Relaxed structures: BaCaAg2Te2F2

In BaCaAg2Te2F2, a fraction x of the Te atoms was replaced by S. Every composition used one cell of 16 atoms with 4 of these sites, and the atoms and the lattice relaxed.

BaCaAg2Te2F2 (P4mm), relaxed in HSE06 (VASP):
{"group": "P4mm", "cell": {"a": 4.35, "c": 9.789}, "sites": [["Ag", "2c", 0, 0.5, 0.9966], ["Ba", "1a", 0, 0, 0.3651], ["Ca", "1b", 0.5, 0.5, 0.638], ["F", "2c", 0, 0.5, 0.5231], ["Te", "1a", 0, 0, 0.8035], ["Te", "1b", 0.5, 0.5, 0.1928]]}

BaCaAg2Te2F2 (P4mm), relaxed in PBEsol (VASP):
{"group": "P4mm", "cell": {"a": 4.296, "c": 9.543}, "sites": [["Ag", "2c", 0, 0.5, 0.9964], ["Ba", "1a", 0, 0, 0.3632], ["Ca", "1b", 0.5, 0.5, 0.6407], ["F", "2c", 0, 0.5, 0.5239], ["Te", "1a", 0, 0, 0.8017], ["Te", "1b", 0.5, 0.5, 0.1927]]}

Ba2Ca2Ag4Te3SF4 (I4mm), relaxed in PBEsol (VASP):
{"group": "I4mm", "cell": {"a": 6.022, "c": 18.695}, "sites": [["Ag", "8c", 0.2407, 0.2407, 0.4921], ["Ba", "2a", 0, 0, 0.1821], ["Ba", "2a", 0, 0, 0.6833], ["Ca", "4b", 0, 0.5, 0.3257], ["F", "8c", 0.248, 0.248, 0.2655], ["S", "2a", 0, 0, 0.4033], ["Te", "2a", 0, 0, 0.9001], ["Te", "4b", 0, 0.5, 0.0941]]}

Ba2Ca2Ag4Te3SF4 (I4mm), relaxed in r2SCAN (VASP):
{"group": "I4mm", "cell": {"a": 6.073, "c": 19.197}, "sites": [["Ag", "8c", 0.2404, 0.2404, 0.4923], ["Ba", "2a", 0, 0, 0.1836], ["Ba", "2a", 0, 0, 0.6845], ["Ca", "4b", 0, 0.5, 0.3244], ["F", "8c", 0.2482, 0.2482, 0.2654], ["S", "2a", 0, 0, 0.4024], ["Te", "2a", 0, 0, 0.9003], ["Te", "4b", 0, 0.5, 0.0943]]}

BaCaAg2TeSF2 (Imm2), unstable to distortion according to a learned potential, relaxed in PBEsol (VASP):
{"group": "Imm2", "cell": {"a": 5.903, "b": 5.984, "c": 18.39}, "sites": [["Ag", "8e", 0.2469, 0.2676, 0.9974], ["Ba", "2a", 0, 0, 0.176], ["Ba", "2a", 0, 0, 0.6767], ["Ca", "2b", 0, 0.5, 0.3245], ["Ca", "2b", 0, 0.5, 0.8239], ["F", "8e", 0.248, 0.2483, 0.2628], ["S", "2a", 0, 0, 0.4059], ["S", "2b", 0, 0.5, 0.0971], ["Te", "2a", 0, 0, 0.9013], ["Te", "2b", 0, 0.5, 0.5927]]}

BaCaAg2TeSF2 (Imm2), unstable to distortion according to a learned potential, relaxed in r2SCAN (VASP):
{"group": "Imm2", "cell": {"a": 5.949, "b": 6.03, "c": 18.885}, "sites": [["Ag", "8e", 0.2471, 0.2677, 0.9973], ["Ba", "2a", 0, 0, 0.1775], ["Ba", "2a", 0, 0, 0.678], ["Ca", "2b", 0, 0.5, 0.3231], ["Ca", "2b", 0, 0.5, 0.8229], ["F", "8e", 0.2485, 0.2483, 0.2628], ["S", "2a", 0, 0, 0.405], ["S", "2b", 0, 0.5, 0.0981], ["Te", "2a", 0, 0, 0.9014], ["Te", "2b", 0, 0.5, 0.5925]]}

Ba2Ca2Ag4TeS3F4 (I4mm), relaxed in PBEsol (VASP):
{"group": "I4mm", "cell": {"a": 5.844, "c": 18.134}, "sites": [["Ag", "8c", 0.2413, 0.2413, 0.991], ["Ba", "4b", 0, 0.5, 0.1782], ["Ca", "2a", 0, 0, 0.332], ["Ca", "2a", 0, 0, 0.8301], ["F", "8c", 0.2496, 0.2496, 0.2666], ["S", "2a", 0, 0, 0.094], ["S", "4b", 0, 0.5, 0.4028], ["Te", "2a", 0, 0, 0.5902]]}

Ba2Ca2Ag4TeS3F4 (I4mm), relaxed in r2SCAN (VASP):
{"group": "I4mm", "cell": {"a": 5.887, "c": 18.621}, "sites": [["Ag", "8c", 0.2413, 0.2413, 0.9912], ["Ba", "4b", 0, 0.5, 0.1796], ["Ca", "2a", 0, 0, 0.3305], ["Ca", "2a", 0, 0, 0.8292], ["F", "8c", 0.2498, 0.2498, 0.2665], ["S", "2a", 0, 0, 0.0949], ["S", "4b", 0, 0.5, 0.4021], ["Te", "2a", 0, 0, 0.5899]]}

BaCaAg2S2F2 (P4mm), relaxed in HSE06 (VASP):
{"group": "P4mm", "cell": {"a": 4.098, "c": 9.161}, "sites": [["Ag", "2c", 0, 0.5, 0.9934], ["Ba", "1a", 0, 0, 0.344], ["Ca", "1b", 0.5, 0.5, 0.6561], ["F", "2c", 0, 0.5, 0.5268], ["S", "1a", 0, 0, 0.8109], ["S", "1b", 0.5, 0.5, 0.1873]]}

BaCaAg2S2F2 (P4mm), relaxed in PBEsol (VASP):
{"group": "P4mm", "cell": {"a": 4.046, "c": 8.958}, "sites": [["Ag", "2c", 0, 0.5, 0.9929], ["Ba", "1a", 0, 0, 0.3425], ["Ca", "1b", 0.5, 0.5, 0.6602], ["F", "2c", 0, 0.5, 0.5277], ["S", "1a", 0, 0, 0.8087], ["S", "1b", 0.5, 0.5, 0.1864]]}

BaCaAg2S2F2 (P4mm), relaxed in r2SCAN (VASP):
{"group": "P4mm", "cell": {"a": 4.079, "c": 9.178}, "sites": [["Ag", "2c", 0, 0.5, 0.993], ["Ba", "1b", 0.5, 0.5, 0.345], ["Ca", "1a", 0, 0, 0.6577], ["F", "2c", 0, 0.5, 0.5275], ["S", "1a", 0, 0, 0.1874], ["S", "1b", 0.5, 0.5, 0.8076]]}
